Relaxed structures: MgPd3

One point defect at a time was put into MgPd3: Pd-on-Mg antisite; Pd vacancy (site 2 of 3). The perfect cell has 32 atoms. Its lattice was held, and the atoms relaxed.

A neutral Pd-on-Mg antisite in MgPd3 (I4/mmm), 32-atom cell, relaxed in PBE (VASP):
32
Lattice="-7.9348 0 0 0 7.9348 0 1.9837 1.9837 -7.9361" pbc="T T T"
Pd -3.968 1.985 -7.932
Pd 0.001 1.984 -7.93
Pd -5.95 3.967 -7.932
Pd -5.951 7.936 -7.93
Mg -5.95 1.985 -5.974
Mg -1.985 1.985 -5.971
Pd -3.953 3.982 -5.95
Pd -0.014 3.982 -5.956
Mg -5.95 5.95 -5.971
Pd -3.953 7.921 -5.956
Pd -1.983 5.951 -5.937
Pd -0.013 7.922 -5.947
Pd -3.969 1.983 -3.981
Pd 0 1.986 -3.98
Pd -5.952 3.966 -3.981
Pd -1.983 3.966 -3.958
Pd 0 5.949 -3.957
Pd -3.969 5.952 -3.958
Pd -5.949 7.935 -3.98
Pd -1.986 7.935 -3.957
Pd -5.952 1.983 -1.994
Pd -1.984 1.983 -1.993
Mg -3.97 3.965 -1.98
Mg 0.002 3.964 -1.963
Pd -5.952 5.951 -1.993
Pd -1.983 5.952 -1.975
Mg -3.97 7.937 -1.963
Mg 0.003 7.938 -1.971
Pd -3.969 1.989 -0.003
Pd -5.946 3.966 -0.003
Pd -1.989 3.967 0
Pd -3.967 5.946 0

A neutral Pd vacancy (site 2 of 3) in MgPd3 (I4/mmm), 32-atom cell, relaxed in PBE (VASP):
{"group": "C2", "cell": {"a": 11.221, "b": 11.221, "c": 8.417, "beta": 109.47}, "sites": [["Mg", "4c", 0.0605, 0.0025, 0.2526], ["Mg", "4c", 0.0613, 0.5001, 0.2466], ["Mg", "4c", 0.184, 0.2475, 0.7471], ["Mg", "4c", 0.1881, 0.7499, 0.7535], ["Pd", "2b", 0, 0.3748, 0.5], ["Pd", "2b", 0, 0.6249, 0.5], ["Pd", "2b", 0, 0.8752, 0.5], ["Pd", "4c", 0.0631, 0.2492, 0.2545], ["Pd", "4c", 0.0636, 0.7507, 0.251], ["Pd", "4c", 0.1241, 0.1249, 0.9987], ["Pd", "4c", 0.1248, 0.3743, 0.9985], ["Pd", "4c", 0.1249, 0.8756, 0.0001], ["Pd", "4c", 0.1259, 0.6251, 0.0013], ["Pd", "4c", 0.1857, 0.0007, 0.7453], ["Pd", "4c", 0.1882, 0.4995, 0.7491], ["Pd", "4c", 0.2495, 0.1251, 0.4997], ["Pd", "4c", 0.2499, 0.375, 0.5001]]}
